Relaxed structures: InGa5As6

In InGa5As6, one Ga atom in 20 (site 3 of 3) was replaced by Si or Zn. All runs used one cell of 48 atoms, in which the atoms and the lattice relaxed.

InGa5As6 (P-4m2), relaxed in HSE06:
{"group": "P-4m2", "cell": {"a": 4.064, "c": 17.31}, "sites": [["As", "2g", 0, 0.5, 0.0813], ["As", "2g", 0, 0.5, 0.4059], ["As", "2g", 0, 0.5, 0.7561], ["Ga", "1a", 0, 0, 0], ["Ga", "2e", 0, 0, 0.3253], ["Ga", "2f", 0.5, 0.5, 0.1626], ["In", "1c", 0.5, 0.5, 0.5]]}

Si substituting for Ga (site 3 of 3) in InGa5As6 (P-4m2), 1 in 20, relaxed in r2SCAN:
48
Lattice="0 -8.1269 0 -8.139 0 0 -4.0695 4.0635 -17.2194" pbc="T T T"
Ga -8.139 0 -17.187
Ga -4.069 0 -17.217
As -10.175 -4.063 -15.831
As -6.103 -4.063 -15.831
As -10.194 0 -15.793
As -6.084 0 -15.793
Ga -10.168 -2.052 -14.42
Ga -6.11 -2.052 -14.42
Ga -10.168 2.052 -14.42
Ga -6.11 2.052 -14.42
As -4.069 -2.072 -12.989
As -8.139 -2.03 -13.029
As -8.139 2.03 -13.029
As -4.069 2.072 -12.989
Ga -8.139 -4.063 -11.65
Si -4.069 -4.063 -11.622
Ga -8.139 0 -11.63
Ga -4.069 0 -11.594
As -10.216 -4.063 -10.288
As -6.062 -4.063 -10.288
As -10.167 0 -10.239
As -6.111 0 -10.239
In -6.085 -2.031 -8.613
In -2.054 -2.031 -8.613
In -6.085 2.031 -8.613
In -2.054 2.031 -8.613
As -8.139 -6.078 -7.007
As -4.069 -6.094 -6.971
As -8.139 -2.049 -7.007
As -4.069 -2.033 -6.971
Ga -8.139 -4.063 -5.596
Ga -4.069 -4.063 -5.581
Ga -8.139 0 -5.62
Ga -4.069 0 -5.582
As -6.108 -4.063 -4.193
As -2.031 -4.063 -4.193
As -6.111 0 -4.199
As -2.028 0 -4.199
Ga -6.103 -6.095 -2.794
Ga -2.036 -6.095 -2.794
Ga -6.103 -2.032 -2.794
Ga -2.036 -2.032 -2.794
As -8.139 -6.092 -1.398
As -4.069 -6.087 -1.389
As -8.139 -2.035 -1.398
As -4.069 -2.04 -1.389
Ga -8.139 0 -0.011
Ga -4.069 0 -0.01

Si substituting for Ga (site 3 of 3) in InGa5As6 (P-4m2), 1 in 20, relaxed in PBEsol:
48
Lattice="0 -8.1186 0 -8.1248 0 0 -4.0624 4.0593 -17.1755" pbc="T T T"
Ga -8.125 0 -17.141
As -10.157 -4.059 -15.793
As -6.093 -4.059 -15.793
As -10.177 0 -15.751
As -6.072 0 -15.751
Ga -10.15 -2.052 -14.384
Ga -6.099 -2.052 -14.384
Ga -10.15 2.052 -14.384
Ga -6.099 2.052 -14.384
As -4.062 -2.068 -12.955
As -8.125 -2.025 -12.994
As -8.125 2.025 -12.994
As -4.062 2.068 -12.955
Ga -8.125 -4.059 -11.626
Si -4.062 -4.059 -11.593
Ga -8.125 0 -11.596
Ga -4.062 0 -11.558
As -10.198 -4.059 -10.256
As -6.052 -4.059 -10.256
As -10.148 0 -10.208
As -6.102 0 -10.208
In -6.071 -2.028 -8.59
In -2.054 -2.028 -8.59
In -6.071 2.028 -8.59
In -2.054 2.028 -8.59
As -8.125 -6.07 -6.995
As -4.062 -6.088 -6.951
As -8.125 -2.048 -6.995
As -4.062 -2.031 -6.951
Ga -8.125 -4.059 -5.585
Ga -4.062 -4.059 -5.566
Ga -8.125 0 -5.613
Ga -4.062 0 -5.566
As -6.098 -4.059 -4.184
As -2.027 -4.059 -4.184
As -6.103 0 -4.19
As -2.022 0 -4.19
Ga -6.093 -6.089 -2.788
Ga -2.032 -6.089 -2.788
Ga -6.093 -2.03 -2.788
Ga -2.032 -2.03 -2.788
As -8.125 -6.085 -1.395
As -4.062 -6.079 -1.386
As -8.125 -2.034 -1.395
As -4.062 -2.04 -1.386
Ga 0 -4.059 0.002
Ga -8.125 0 -0.013
Ga -4.062 0 -0.014

Si substituting for Ga (site 3 of 3) in InGa5As6 (P-4m2), 1 in 20, relaxed in HSE06:
48
Lattice="0 -8.1332 0 -8.1557 0 0 -4.0778 4.0666 -17.2836" pbc="T T T"
Ga -4.078 0 -17.28
Ga -8.156 0 -17.25
As -10.196 -4.067 -15.889
As -6.115 -4.067 -15.889
As -10.215 0 -15.849
As -6.096 0 -15.849
Ga -10.189 -2.054 -14.469
Ga -6.123 -2.054 -14.469
Ga -10.189 2.055 -14.469
Ga -6.123 2.055 -14.469
As -8.156 -2.033 -13.073
As -8.156 2.033 -13.073
As -4.078 -2.076 -13.03
As -4.078 2.076 -13.03
Ga -8.156 -4.067 -11.683
Ga -8.156 0 -11.669
Si -4.078 -4.067 -11.648
Ga -4.078 0 -11.624
As -10.232 -4.067 -10.32
As -6.08 -4.067 -10.32
As -10.185 0 -10.267
As -6.126 0 -10.267
In -6.1 -2.035 -8.646
In -2.056 -2.035 -8.646
In -6.1 2.035 -8.646
In -2.056 2.035 -8.646
As -8.156 -6.085 -7.042
As -4.078 -6.098 -7.011
As -8.156 -2.048 -7.042
As -4.078 -2.035 -7.011
Ga -8.156 -4.067 -5.624
Ga -4.078 -4.067 -5.612
Ga -8.156 0 -5.644
Ga -4.078 0 -5.613
As -6.12 -4.067 -4.216
As -2.036 -4.067 -4.216
As -6.121 0 -4.221
As -2.034 0 -4.221
Ga -6.115 -6.1 -2.808
Ga -2.041 -6.1 -2.808
Ga -6.115 -2.034 -2.808
Ga -2.041 -2.034 -2.808
As -8.156 -6.096 -1.407
As -4.078 -6.091 -1.397
As -8.156 -2.037 -1.407
As -4.078 -2.042 -1.397
Ga -8.156 0 -0.011
Ga -4.078 0 -0.01

Zn substituting for Ga (site 3 of 3) in InGa5As6 (P-4m2), 1 in 20, relaxed in r2SCAN:
48
Lattice="0 -8.0762 0 -8.1076 0 0 -4.0538 4.0381 -17.3098" pbc="T T T"
Ga -8.108 -4.038 -17.297
Ga -4.054 -4.038 -17.298
Ga -4.054 0 -17.302
As -10.134 -4.038 -15.897
As -6.081 -4.038 -15.897
As -10.125 0 -15.917
As -6.09 0 -15.917
Ga -10.15 -2.008 -14.486
Ga -6.066 -2.008 -14.486
Ga -10.15 2.008 -14.486
Ga -6.066 2.008 -14.486
As -8.108 -2.029 -13.095
As -4.054 -2.034 -13.095
As -8.108 2.029 -13.095
As -4.054 2.034 -13.095
Zn -4.054 -4.038 -11.684
Ga -8.108 0 -11.694
Ga -4.054 0 -11.715
Ga -8.108 -4.038 -11.639
As -10.154 -4.038 -10.315
As -6.062 -4.038 -10.315
As -10.139 0 -10.305
As -6.076 0 -10.305
In -10.12 -6.036 -8.662
In -6.095 -6.036 -8.662
In -10.12 -2.04 -8.662
In -6.095 -2.04 -8.662
As -8.108 -6.065 -7.003
As -4.054 -6.058 -7.031
As -8.108 -2.011 -7.003
As -4.054 -2.018 -7.031
Ga -8.108 -4.038 -5.62
Ga -4.054 -4.038 -5.631
Ga -8.108 0 -5.607
Ga -4.054 0 -5.63
As -6.078 -4.038 -4.216
As -2.03 -4.038 -4.216
As -6.076 0 -4.214
As -2.031 0 -4.214
Ga -6.08 -6.058 -2.807
Ga -2.028 -6.058 -2.807
Ga -6.08 -2.019 -2.807
Ga -2.028 -2.019 -2.807
As -8.108 -6.058 -1.405
As -4.054 -6.061 -1.407
As -8.108 -2.018 -1.405
As -4.054 -2.015 -1.407
Ga -4.054 -4.038 -0.007

Zn substituting for Ga (site 3 of 3) in InGa5As6 (P-4m2), 1 in 20, relaxed in PBEsol:
48
Lattice="0 -8.0712 0 -8.0885 0 0 -4.0443 4.0356 -17.2596" pbc="T T T"
Ga -4.044 0 -17.251
Ga -8.089 -4.036 -17.245
Ga -4.044 -4.036 -17.246
As -10.101 0 -15.867
As -6.076 0 -15.867
As -10.11 -4.036 -15.846
As -6.067 -4.036 -15.846
Ga -10.127 -2.006 -14.441
Ga -6.05 -2.006 -14.441
Ga -10.127 2.006 -14.441
Ga -6.05 2.006 -14.441
As -8.089 -2.029 -13.052
As -8.089 2.029 -13.052
As -4.044 -2.04 -13.045
As -4.044 2.04 -13.045
Zn -4.044 -4.036 -11.655
Ga -8.089 0 -11.657
Ga -4.044 0 -11.687
Ga -8.089 -4.036 -11.602
As -10.138 -4.036 -10.285
As -6.039 -4.036 -10.285
As -10.117 0 -10.271
As -6.06 0 -10.271
In -10.096 -6.032 -8.643
In -6.081 -6.032 -8.643
In -10.096 -2.039 -8.643
In -6.081 -2.039 -8.643
As -8.089 -6.061 -6.988
As -4.044 -6.055 -7.015
As -8.089 -2.01 -6.988
As -4.044 -2.016 -7.015
Ga -8.089 -4.036 -5.609
Ga -4.044 -4.036 -5.621
Ga -8.089 0 -5.595
Ga -4.044 0 -5.619
As -6.063 -4.036 -4.206
As -2.025 -4.036 -4.206
As -6.062 0 -4.204
As -2.027 0 -4.204
Ga -6.066 -6.054 -2.8
Ga -2.023 -6.054 -2.8
Ga -6.066 -2.017 -2.8
Ga -2.023 -2.017 -2.8
As -8.089 -6.055 -1.399
As -4.044 -6.058 -1.401
As -8.089 -2.017 -1.399
As -4.044 -2.013 -1.401
Ga -4.044 -4.036 -0.007

Zn substituting for Ga (site 3 of 3) in InGa5As6 (P-4m2), 1 in 20, relaxed in HSE06:
48
Lattice="0 -8.1012 0 -8.1057 0 0 -4.0529 4.0506 -17.4016" pbc="T T T"
Ga -8.106 -4.051 -17.392
Ga -4.053 -4.051 -17.392
Ga -4.053 0 -17.397
As -10.132 -4.051 -15.979
As -6.08 -4.051 -15.979
As -10.122 0 -16.001
As -6.09 0 -16.001
Ga -10.146 -2.013 -14.566
Ga -6.065 -2.013 -14.566
Ga -10.146 2.013 -14.566
Ga -6.065 2.013 -14.566
As -8.106 -2.034 -13.158
As -4.053 -2.035 -13.163
As -8.106 2.034 -13.158
As -4.053 2.035 -13.163
Ga -8.106 0 -11.751
Ga -4.053 0 -11.772
Ga -8.106 -4.051 -11.706
Zn -4.053 -4.051 -11.741
As -10.143 -4.051 -10.346
As -6.068 -4.051 -10.346
As -10.137 0 -10.348
As -6.075 0 -10.348
In -10.116 -6.058 -8.71
In -6.095 -6.058 -8.71
In -10.116 -2.043 -8.71
In -6.095 -2.043 -8.71
As -4.053 -6.079 -7.072
As -4.053 -2.022 -7.072
As -8.106 -6.086 -7.043
As -8.106 -2.015 -7.043
Ga -8.106 -4.051 -5.659
Ga -4.053 -4.051 -5.67
Ga -4.053 0 -5.664
Ga -8.106 0 -5.64
As -6.076 -4.051 -4.242
As -2.029 -4.051 -4.242
As -6.075 0 -4.238
As -2.031 0 -4.238
Ga -6.078 -6.076 -2.826
Ga -2.028 -6.076 -2.826
Ga -6.078 -2.025 -2.826
Ga -2.028 -2.025 -2.826
As -8.106 -6.077 -1.413
As -4.053 -6.08 -1.415
As -8.106 -2.024 -1.413
As -4.053 -2.021 -1.415
Ga -4.053 -4.051 -0.012
